Computed properties of Zr4Zn2In5 (P2/m)

The starting structure is a calculated one, made by putting other elements into a structure from the Materials Project or the Crystallography Open Database and relaxing it with the learned potential PET-OMat.

The geometry is from r2SCAN (500 eV cutoff) under symmetry constraints. Values from PBEsol, the machine-learned potential PET-OMat-S and the hybrid HSE06 follow a separate relaxation.

Computing times, on virtual CPUs of a shared AMD EPYC server
Method | k-points | One run
r2SCAN | 5×11×4 | 87 s on 2 CPUs
PBEsol | 5×11×4 | 68 s on 1 CPU
r2SCAN+D3(BJ)-ATM | 5×11×4 | 41 s on 2 CPUs
HSE06 | 5×10×4 | 56 s on 8 CPUs
HSE12s | 5×10×4 | 62 s on 8 CPUs
PET-OMat-S | n/a | under 1 s on 1 CPU
One run is the wall time to compute the 11-atom cell from scratch, at fixed geometry with those k-points, plus any analysis of its bands, orbitals and charges, which differs between methods.

HSE06 tends to make a metal's bands too wide and its moments too large, so a GGA is often nearer to measurement. The density of states is a broadened average over interpolated bands, and can be 20% or more from the value at the Fermi level itself.

Property | r2SCAN | PBEsol | PET-OMat-S | HSE06
Formation energy (eV/atom) | −0.397 | −0.350 | −0.293 | −0.376
Bulk modulus (GPa) | n/a | 101 | 86 | 97
Density of states within 0.4 eV of E_F (states/eV per atom) | 0.40 | 0.47 | n/a | 0.29
Shear modulus (GPa) | n/a | 58 | 48 | 63

At 0 K, PBEsol finds no imaginary vibration at the zone centre.

The crystal is monoclinic (P2/m). Its primitive cell in extended XYZ format, in Å:
11
Lattice="7.4793 0 -0.0649 0 3.2215 0 -0.7244 0 9.5237" pbc="T T T"
Zn 3.005 1.611 3.504
Zn 3.75 1.611 5.955
Zr 1.433 0 5.289
Zr 5.322 0 4.17
Zr 2.394 0 1.185
Zr 4.361 0 8.274
In 0 1.611 0
In 0.238 1.611 2.945
In 6.517 1.611 6.514
In 1.781 1.611 7.976
In 4.974 1.611 1.483